Relaxed structures: AlNbZr2H6

In AlNbZr2H6 at 1.5 GPa, every Al atom was replaced by Ga, In, Lu or Bi. Each began in the structure of AlNbZr2H6, and the atoms and the lattice relaxed at 1.5 GPa within its symmetry.

InNbZr2H6 (Amm2), at 1.5 GPa, relaxed in rVV10:
{"group": "Amm2", "cell": {"a": 5.866, "b": 3.209, "c": 11.79}, "sites": [["H", "2a", 0, 0, 0.3382], ["H", "2b", 0.5, 0, 0.7169], ["H", "4c", 0.1683, 0, 0.0694], ["H", "4c", 0.3416, 0, 0.8975], ["In", "2a", 0, 0, 0.6754], ["Nb", "2b", 0.5, 0, 0.3288], ["Zr", "2a", 0, 0, 0.9279], ["Zr", "2b", 0.5, 0, 0.0789]]}

LuNbZr2H6 (Amm2), at 1.5 GPa, relaxed in rVV10:
{"group": "Amm2", "cell": {"a": 5.88, "b": 3.056, "c": 11.956}, "sites": [["H", "2a", 0, 0, 0.3075], ["H", "2b", 0.5, 0, 0.711], ["H", "4c", 0.163, 0, 0.0833], ["H", "4c", 0.3414, 0, 0.9026], ["Lu", "2a", 0, 0, 0.6759], ["Nb", "2b", 0.5, 0, 0.3263], ["Zr", "2a", 0, 0, 0.9311], ["Zr", "2b", 0.5, 0, 0.0765]]}

BiNbZr2H6 (Amm2), at 1.5 GPa, relaxed in rVV10:
{"group": "Amm2", "cell": {"a": 5.437, "b": 3.198, "c": 13.951}, "sites": [["Bi", "2a", 0, 0, 0.6908], ["H", "2a", 0, 0, 0.3501], ["H", "2b", 0.5, 0, 0.7382], ["H", "4c", 0.2076, 0, 0.0405], ["H", "4c", 0.3367, 0, 0.8803], ["Nb", "2b", 0.5, 0, 0.334], ["Zr", "2a", 0, 0, 0.929], ["Zr", "2b", 0.5, 0, 0.1162]]}
